Relaxed structures: YCu2Al3

In YCu2Al3, one Al atom in 18 was replaced by Zn or Hg. All runs used one cell of 36 atoms, in which the atoms and the lattice relaxed.

YCu2Al3 (P6/mmm), relaxed in HSE12s:
{"group": "P6/mmm", "cell": {"a": 5.34, "c": 4.062}, "sites": [["Al", "3g", 0, 0.5, 0.5], ["Cu", "2c", "1/3", "2/3", 0], ["Y", "1a", 0, 0, 0]]}

YCu2Al3 (P6/mmm), relaxed in HSE06:
{"group": "P6/mmm", "cell": {"a": 5.333, "c": 4.056}, "sites": [["Al", "3g", 0, 0.5, 0.5], ["Cu", "2c", "1/3", "2/3", 0], ["Y", "1a", 0, 0, 0]]}

Zn substituting for Al in YCu2Al3 (P6/mmm), 1 in 18, relaxed in r2SCAN:
{"group": "C2/m", "cell": {"a": 15.922, "b": 9.177, "c": 9.657, "beta": 123.34}, "sites": [["Al", "2b", 0, 0.5, 0], ["Al", "4e", 0.25, 0.25, 0], ["Al", "4f", 0.25, 0.25, 0.5], ["Al", "4i", 0.1647, 0.5, 0.4998], ["Al", "4i", 0.1669, 0, 0.0003], ["Al", "8j", 0.0831, 0.245, 0.5], ["Al", "8j", 0.0836, 0.25, 0.0006], ["Cu", "8j", 0.0827, 0.3328, 0.2502], ["Cu", "8j", 0.0838, 0.1664, 0.7514], ["Cu", "8j", 0.2491, 0.3329, 0.7495], ["Y", "4i", 0.0831, 0.5, 0.7496], ["Y", "4i", 0.0835, 0, 0.2492], ["Y", "4i", 0.2492, 0.5, 0.249], ["Zn", "2c", 0, 0, 0.5]]}

Zn substituting for Al in YCu2Al3 (P6/mmm), 1 in 18, relaxed in PBEsol:
{"group": "C2/m", "cell": {"a": 15.865, "b": 9.138, "c": 9.611, "beta": 123.38}, "sites": [["Al", "2b", 0, 0.5, 0], ["Al", "4e", 0.25, 0.25, 0], ["Al", "4f", 0.25, 0.25, 0.5], ["Al", "4i", 0.1644, 0.5, 0.4998], ["Al", "4i", 0.1671, 0, 0.0008], ["Al", "8j", 0.0832, 0.2444, 0.4999], ["Al", "8j", 0.0836, 0.2499, 0.0006], ["Cu", "8j", 0.0826, 0.3327, 0.2503], ["Cu", "8j", 0.0837, 0.1657, 0.7514], ["Cu", "8j", 0.249, 0.3327, 0.7494], ["Y", "4i", 0.0831, 0.5, 0.7496], ["Y", "4i", 0.0836, 0, 0.2493], ["Y", "4i", 0.2491, 0.5, 0.249], ["Zn", "2c", 0, 0, 0.5]]}

Zn substituting for Al in YCu2Al3 (P6/mmm), 1 in 18, relaxed in HSE12s:
{"group": "C2/m", "cell": {"a": 15.998, "b": 9.231, "c": 9.727, "beta": 123.25}, "sites": [["Al", "2b", 0, 0.5, 0], ["Al", "4e", 0.25, 0.25, 0], ["Al", "4f", 0.25, 0.25, 0.5], ["Al", "4i", 0.1648, 0.5, 0.4998], ["Al", "4i", 0.1666, 0, 0.9996], ["Al", "8j", 0.0832, 0.2459, 0.4999], ["Al", "8j", 0.0835, 0.25, 0.0005], ["Cu", "8j", 0.0828, 0.3329, 0.2501], ["Cu", "8j", 0.0838, 0.1673, 0.7514], ["Cu", "8j", 0.2493, 0.3332, 0.7496], ["Y", "4i", 0.0833, 0.5, 0.7501], ["Y", "4i", 0.0834, 0, 0.2486], ["Y", "4i", 0.249, 0.5, 0.2485], ["Zn", "2c", 0, 0, 0.5]]}

Zn substituting for Al in YCu2Al3 (P6/mmm), 1 in 18, relaxed in HSE06:
{"group": "C2/m", "cell": {"a": 15.98, "b": 9.218, "c": 9.713, "beta": 123.26}, "sites": [["Al", "2b", 0, 0.5, 0], ["Al", "4e", 0.25, 0.25, 0], ["Al", "4f", 0.25, 0.25, 0.5], ["Al", "4i", 0.1647, 0.5, 0.4997], ["Al", "4i", 0.1667, 0, 0.9999], ["Al", "8j", 0.0832, 0.2455, 0.4999], ["Al", "8j", 0.0836, 0.25, 0.0006], ["Cu", "8j", 0.0827, 0.3329, 0.2501], ["Cu", "8j", 0.0838, 0.1671, 0.7515], ["Cu", "8j", 0.2493, 0.3331, 0.7496], ["Y", "4i", 0.0833, 0.5, 0.7499], ["Y", "4i", 0.0834, 0, 0.249], ["Y", "4i", 0.2491, 0.5, 0.2487], ["Zn", "2c", 0, 0, 0.5]]}

Hg substituting for Al in YCu2Al3 (P6/mmm), 1 in 18, relaxed in r2SCAN:
{"group": "C2/m", "cell": {"a": 15.911, "b": 9.271, "c": 9.673, "beta": 123.25}, "sites": [["Al", "2c", 0, 0, 0.5], ["Al", "4e", 0.25, 0.25, 0], ["Al", "4f", 0.25, 0.25, 0.5], ["Al", "4i", 0.1653, 0.5, 0.4969], ["Al", "4i", 0.1676, 0, 0.9994], ["Al", "8j", 0.0836, 0.2472, 0.0005], ["Al", "8j", 0.0841, 0.2498, 0.5031], ["Cu", "8j", 0.082, 0.1676, 0.7499], ["Cu", "8j", 0.0845, 0.3203, 0.2558], ["Cu", "8j", 0.2493, 0.1661, 0.2499], ["Hg", "2b", 0, 0.5, 0], ["Y", "4i", 0.0828, 0.5, 0.7477], ["Y", "4i", 0.0837, 0, 0.2508], ["Y", "4i", 0.2491, 0, 0.748]]}

Hg substituting for Al in YCu2Al3 (P6/mmm), 1 in 18, relaxed in PBEsol:
{"group": "C2/m", "cell": {"a": 15.853, "b": 9.236, "c": 9.625, "beta": 123.29}, "sites": [["Al", "2c", 0, 0, 0.5], ["Al", "4e", 0.25, 0.25, 0], ["Al", "4f", 0.25, 0.25, 0.5], ["Al", "4i", 0.1652, 0.5, 0.4963], ["Al", "4i", 0.1675, 0, 0.9991], ["Al", "8j", 0.0837, 0.2475, 0.0009], ["Al", "8j", 0.0843, 0.2498, 0.5036], ["Cu", "8j", 0.0817, 0.1677, 0.75], ["Cu", "8j", 0.0842, 0.3202, 0.2556], ["Cu", "8j", 0.2492, 0.1656, 0.2499], ["Hg", "2b", 0, 0.5, 0], ["Y", "4i", 0.0829, 0.5, 0.7482], ["Y", "4i", 0.0838, 0, 0.251], ["Y", "4i", 0.2493, 0, 0.7483]]}

Hg substituting for Al in YCu2Al3 (P6/mmm), 1 in 18, relaxed in HSE12s:
{"group": "C2/m", "cell": {"a": 15.99, "b": 9.311, "c": 9.745, "beta": 123.15}, "sites": [["Al", "2c", 0, 0, 0.5], ["Al", "4e", 0.25, 0.25, 0], ["Al", "4f", 0.25, 0.25, 0.5], ["Al", "4i", 0.1656, 0.5, 0.4976], ["Al", "4i", 0.1675, 0, 0.9996], ["Al", "8j", 0.0835, 0.2473, 0.0003], ["Al", "8j", 0.0839, 0.2498, 0.5025], ["Cu", "8j", 0.0823, 0.1673, 0.7499], ["Cu", "8j", 0.0847, 0.3217, 0.2556], ["Cu", "8j", 0.2494, 0.1664, 0.2499], ["Hg", "2b", 0, 0.5, 0], ["Y", "4i", 0.0827, 0.5, 0.7473], ["Y", "4i", 0.0837, 0, 0.2507], ["Y", "4i", 0.2489, 0, 0.7474]]}

Hg substituting for Al in YCu2Al3 (P6/mmm), 1 in 18, relaxed in HSE06:
{"group": "C2/m", "cell": {"a": 15.972, "b": 9.302, "c": 9.729, "beta": 123.17}, "sites": [["Al", "2c", 0, 0, 0.5], ["Al", "4e", 0.25, 0.25, 0], ["Al", "4f", 0.25, 0.25, 0.5], ["Al", "4i", 0.1655, 0.5, 0.4974], ["Al", "4i", 0.1675, 0, 0.9995], ["Al", "8j", 0.0835, 0.2474, 0.0003], ["Al", "8j", 0.084, 0.2498, 0.5027], ["Cu", "8j", 0.0822, 0.1673, 0.7499], ["Cu", "8j", 0.0847, 0.3212, 0.2557], ["Cu", "8j", 0.2494, 0.1664, 0.2499], ["Hg", "2b", 0, 0.5, 0], ["Y", "4i", 0.0828, 0.5, 0.7476], ["Y", "4i", 0.0836, 0, 0.2507], ["Y", "4i", 0.2491, 0, 0.7477]]}
